Relaxed structures: CsLaAsCl

In CsLaAsCl, every Cs atom was replaced by K, Rb or Tl. Each began in the structure of CsLaAsCl, and the atoms and the lattice relaxed within its symmetry.

RbLaAsCl (R3m), held on the lattice of CsLaAsCl, relaxed in PBEsol (VASP):
{"group": "R3m", "cell": {"a": 4.442, "c": 24.363}, "sites": [["As", "3a", 0, 0, 0.7683], ["Cl", "3a", 0, 0, 0.2349], ["La", "3a", 0, 0, 0.491], ["Rb", "3a", 0, 0, 0.0058]]}
